Relaxed structures: In2SnSe

In In2SnSe, every Se atom was replaced by S or Te. Each began in the structure of In2SnSe, and the atoms and the lattice relaxed within its symmetry.

In2SnS (Pmn21), relaxed in PBEsol (VASP):
{"group": "Pmn2_1", "cell": {"a": 4.633, "b": 8.8, "c": 5.94}, "sites": [["In", "2a", 0, 0.1431, 0.7197], ["In", "2a", 0, 0.6594, 0.7643], ["S", "2a", 0, 0.9078, 0.9963], ["Sn", "2a", 0, 0.3896, 0.0197]]}

In2SnTe (Pmn21), relaxed in PBEsol (VASP):
{"group": "Pmn2_1", "cell": {"a": 4.73, "b": 9.328, "c": 6.519}, "sites": [["In", "2a", 0, 0.1544, 0.7519], ["In", "2a", 0, 0.6221, 0.7426], ["Sn", "2a", 0, 0.3895, 0.0178], ["Te", "2a", 0, 0.8864, 0.9877]]}

In2SnS (Pmn21), held on the lattice of In2SnSe, relaxed in r2SCAN (VASP):
{"group": "Pmn2_1", "cell": {"a": 4.688, "b": 9.06, "c": 6.254}, "sites": [["In", "2a", 0, 0.1337, 0.7317], ["In", "2a", 0, 0.6463, 0.7625], ["S", "2a", 0, 0.8974, 0.9896], ["Sn", "2a", 0, 0.3812, 0.0162]]}

In2SnS (Pmn21), held on the lattice of In2SnSe, relaxed in PBEsol (VASP):
{"group": "Pmn2_1", "cell": {"a": 4.656, "b": 8.998, "c": 6.204}, "sites": [["In", "2a", 0, 0.1358, 0.7293], ["In", "2a", 0, 0.6507, 0.764], ["S", "2a", 0, 0.8987, 0.9906], ["Sn", "2a", 0, 0.3842, 0.0161]]}
